Relaxed structures: VGaF3

Biaxial strain was applied to VGaF3 in the (001) plane. Positive strain is tensile. Indices refer to the conventional cell of the ordered crystal (Pm-3m). The atoms and the rest of the lattice relaxed, so that the only stress is the imposed one.

VGaF3 (Pm-3m), spin-polarized, unstable to distortion according to a learned potential, relaxed in PBEsol:
{"group": "Pm-3m", "cell": {"a": 4.072}, "sites": [["F", "3c", 0, 0.5, 0.5], ["Ga", "1a", 0, 0, 0], ["V", "1b", 0.5, 0.5, 0.5]]}

VGaF3 (Pm-3m), spin-polarized, unstable to distortion according to a learned potential, relaxed in r2SCAN+rVV10:
{"group": "Pm-3m", "cell": {"a": 4.097}, "sites": [["F", "3c", 0, 0.5, 0.5], ["Ga", "1a", 0, 0, 0], ["V", "1b", 0.5, 0.5, 0.5]]}

VGaF3 (Pm-3m), spin-polarized, unstable to distortion according to a learned potential, relaxed in r2SCAN0:
{"group": "Pm-3m", "cell": {"a": 4.118}, "sites": [["F", "3c", 0, 0.5, 0.5], ["Ga", "1a", 0, 0, 0], ["V", "1b", 0.5, 0.5, 0.5]]}

VGaF3 (Pm-3m), -2% biaxial strain in the (001) plane, spin-polarized, relaxed in HSE06:
{"group": "P4/mmm", "cell": {"a": 4.063, "c": 4.186}, "sites": [["F", "1c", 0.5, 0.5, 0], ["F", "2e", 0, 0.5, 0.5], ["Ga", "1a", 0, 0, 0], ["V", "1d", 0.5, 0.5, 0.5]]}

VGaF3 (Pm-3m), -2% biaxial strain in the (001) plane, spin-polarized, relaxed in PBEsol:
{"group": "P4/mmm", "cell": {"a": 3.99, "c": 4.118}, "sites": [["F", "1c", 0.5, 0.5, 0], ["F", "2e", 0, 0.5, 0.5], ["Ga", "1a", 0, 0, 0], ["V", "1d", 0.5, 0.5, 0.5]]}

VGaF3 (Pm-3m), -2% biaxial strain in the (001) plane, spin-polarized, relaxed in r2SCAN:
{"group": "P4/mmm", "cell": {"a": 4.034, "c": 4.154}, "sites": [["F", "1c", 0.5, 0.5, 0], ["F", "2e", 0, 0.5, 0.5], ["Ga", "1a", 0, 0, 0], ["V", "1d", 0.5, 0.5, 0.5]]}

VGaF3 (Pm-3m), -2% biaxial strain in the (001) plane, spin-polarized, relaxed in r2SCAN+rVV10:
{"group": "P4/mmm", "cell": {"a": 4.015, "c": 4.134}, "sites": [["F", "1c", 0.5, 0.5, 0], ["F", "2e", 0, 0.5, 0.5], ["Ga", "1a", 0, 0, 0], ["V", "1d", 0.5, 0.5, 0.5]]}

VGaF3 (Pm-3m), -2% biaxial strain in the (001) plane, spin-polarized, relaxed in r2SCAN0:
{"group": "P4/mmm", "cell": {"a": 4.035, "c": 4.155}, "sites": [["F", "1c", 0.5, 0.5, 0], ["F", "2e", 0, 0.5, 0.5], ["Ga", "1a", 0, 0, 0], ["V", "1d", 0.5, 0.5, 0.5]]}

VGaF3 (Pm-3m), -1% biaxial strain in the (001) plane, spin-polarized, relaxed in HSE06:
{"group": "P4/mmm", "cell": {"a": 4.104, "c": 4.165}, "sites": [["F", "1c", 0.5, 0.5, 0], ["F", "2e", 0, 0.5, 0.5], ["Ga", "1a", 0, 0, 0], ["V", "1d", 0.5, 0.5, 0.5]]}

VGaF3 (Pm-3m), -1% biaxial strain in the (001) plane, spin-polarized, relaxed in PBEsol:
{"group": "P4/mmm", "cell": {"a": 4.031, "c": 4.094}, "sites": [["F", "1c", 0.5, 0.5, 0], ["F", "2e", 0, 0.5, 0.5], ["Ga", "1a", 0, 0, 0], ["V", "1d", 0.5, 0.5, 0.5]]}

VGaF3 (Pm-3m), -1% biaxial strain in the (001) plane, spin-polarized, relaxed in r2SCAN:
{"group": "P4/mmm", "cell": {"a": 4.075, "c": 4.134}, "sites": [["F", "1c", 0.5, 0.5, 0], ["F", "2e", 0, 0.5, 0.5], ["Ga", "1a", 0, 0, 0], ["V", "1d", 0.5, 0.5, 0.5]]}

VGaF3 (Pm-3m), -1% biaxial strain in the (001) plane, spin-polarized, relaxed in r2SCAN+rVV10:
{"group": "P4/mmm", "cell": {"a": 4.056, "c": 4.115}, "sites": [["F", "1c", 0.5, 0.5, 0], ["F", "2e", 0, 0.5, 0.5], ["Ga", "1a", 0, 0, 0], ["V", "1d", 0.5, 0.5, 0.5]]}

VGaF3 (Pm-3m), -1% biaxial strain in the (001) plane, spin-polarized, relaxed in r2SCAN0:
{"group": "P4/mmm", "cell": {"a": 4.077, "c": 4.135}, "sites": [["F", "1c", 0.5, 0.5, 0], ["F", "2e", 0, 0.5, 0.5], ["Ga", "1a", 0, 0, 0], ["V", "1d", 0.5, 0.5, 0.5]]}

VGaF3 (Pm-3m), +1% biaxial strain in the (001) plane, spin-polarized, relaxed in HSE06:
{"group": "P4/mmm", "cell": {"a": 4.187, "c": 4.127}, "sites": [["F", "1c", 0.5, 0.5, 0], ["F", "2e", 0, 0.5, 0.5], ["Ga", "1a", 0, 0, 0], ["V", "1d", 0.5, 0.5, 0.5]]}

VGaF3 (Pm-3m), +1% biaxial strain in the (001) plane, spin-polarized, relaxed in PBEsol:
{"group": "P4/mmm", "cell": {"a": 4.112, "c": 4.052}, "sites": [["F", "1c", 0.5, 0.5, 0], ["F", "2e", 0, 0.5, 0.5], ["Ga", "1a", 0, 0, 0], ["V", "1d", 0.5, 0.5, 0.5]]}

VGaF3 (Pm-3m), +1% biaxial strain in the (001) plane, spin-polarized, relaxed in r2SCAN:
{"group": "P4/mmm", "cell": {"a": 4.157, "c": 4.099}, "sites": [["F", "1c", 0.5, 0.5, 0], ["F", "2e", 0, 0.5, 0.5], ["Ga", "1a", 0, 0, 0], ["V", "1d", 0.5, 0.5, 0.5]]}

VGaF3 (Pm-3m), +1% biaxial strain in the (001) plane, spin-polarized, relaxed in r2SCAN+rVV10:
{"group": "P4/mmm", "cell": {"a": 4.138, "c": 4.08}, "sites": [["F", "1c", 0.5, 0.5, 0], ["F", "2e", 0, 0.5, 0.5], ["Ga", "1a", 0, 0, 0], ["V", "1d", 0.5, 0.5, 0.5]]}

VGaF3 (Pm-3m), +1% biaxial strain in the (001) plane, spin-polarized, relaxed in r2SCAN0:
{"group": "P4/mmm", "cell": {"a": 4.159, "c": 4.101}, "sites": [["F", "1c", 0.5, 0.5, 0], ["F", "2e", 0, 0.5, 0.5], ["Ga", "1a", 0, 0, 0], ["V", "1d", 0.5, 0.5, 0.5]]}

VGaF3 (Pm-3m), +2% biaxial strain in the (001) plane, spin-polarized, relaxed in HSE06:
{"group": "P4/mmm", "cell": {"a": 4.229, "c": 4.11}, "sites": [["F", "1c", 0.5, 0.5, 0], ["F", "2e", 0, 0.5, 0.5], ["Ga", "1a", 0, 0, 0], ["V", "1d", 0.5, 0.5, 0.5]]}

VGaF3 (Pm-3m), +2% biaxial strain in the (001) plane, spin-polarized, relaxed in PBEsol:
{"group": "P4/mmm", "cell": {"a": 4.153, "c": 4.034}, "sites": [["F", "1c", 0.5, 0.5, 0], ["F", "2e", 0, 0.5, 0.5], ["Ga", "1a", 0, 0, 0], ["V", "1d", 0.5, 0.5, 0.5]]}

VGaF3 (Pm-3m), +2% biaxial strain in the (001) plane, spin-polarized, relaxed in r2SCAN:
{"group": "P4/mmm", "cell": {"a": 4.198, "c": 4.083}, "sites": [["F", "1c", 0.5, 0.5, 0], ["F", "2e", 0, 0.5, 0.5], ["Ga", "1a", 0, 0, 0], ["V", "1d", 0.5, 0.5, 0.5]]}

VGaF3 (Pm-3m), +2% biaxial strain in the (001) plane, spin-polarized, relaxed in r2SCAN+rVV10:
{"group": "P4/mmm", "cell": {"a": 4.179, "c": 4.065}, "sites": [["F", "1c", 0.5, 0.5, 0], ["F", "2e", 0, 0.5, 0.5], ["Ga", "1a", 0, 0, 0], ["V", "1d", 0.5, 0.5, 0.5]]}

VGaF3 (Pm-3m), +2% biaxial strain in the (001) plane, spin-polarized, relaxed in r2SCAN0:
{"group": "P4/mmm", "cell": {"a": 4.2, "c": 4.085}, "sites": [["F", "1c", 0.5, 0.5, 0], ["F", "2e", 0, 0.5, 0.5], ["Ga", "1a", 0, 0, 0], ["V", "1d", 0.5, 0.5, 0.5]]}

VGaF3 (Pm-3m), +2% biaxial strain in the (001) plane, other dimensions held, spin-polarized, relaxed in HSE06:
{"group": "P4/mmm", "cell": {"a": 4.229, "c": 4.146}, "sites": [["F", "1c", 0.5, 0.5, 0], ["F", "2e", 0, 0.5, 0.5], ["Ga", "1a", 0, 0, 0], ["V", "1d", 0.5, 0.5, 0.5]]}

VGaF3 (Pm-3m), +2% biaxial strain in the (001) plane, other dimensions held, spin-polarized, relaxed in PBEsol:
{"group": "P4/mmm", "cell": {"a": 4.153, "c": 4.072}, "sites": [["F", "1c", 0.5, 0.5, 0], ["F", "2e", 0, 0.5, 0.5], ["Ga", "1a", 0, 0, 0], ["V", "1d", 0.5, 0.5, 0.5]]}

VGaF3 (Pm-3m), +2% biaxial strain in the (001) plane, other dimensions held, spin-polarized, relaxed in r2SCAN:
{"group": "P4/mmm", "cell": {"a": 4.198, "c": 4.116}, "sites": [["F", "1c", 0.5, 0.5, 0], ["F", "2e", 0, 0.5, 0.5], ["Ga", "1a", 0, 0, 0], ["V", "1d", 0.5, 0.5, 0.5]]}

VGaF3 (Pm-3m), +2% biaxial strain in the (001) plane, other dimensions held, spin-polarized, relaxed in r2SCAN+rVV10:
{"group": "P4/mmm", "cell": {"a": 4.179, "c": 4.097}, "sites": [["F", "1c", 0.5, 0.5, 0], ["F", "2e", 0, 0.5, 0.5], ["Ga", "1a", 0, 0, 0], ["V", "1d", 0.5, 0.5, 0.5]]}

VGaF3 (Pm-3m), +2% biaxial strain in the (001) plane, other dimensions held, spin-polarized, relaxed in r2SCAN0:
{"group": "P4/mmm", "cell": {"a": 4.2, "c": 4.118}, "sites": [["F", "1c", 0.5, 0.5, 0], ["F", "2e", 0, 0.5, 0.5], ["Ga", "1a", 0, 0, 0], ["V", "1d", 0.5, 0.5, 0.5]]}
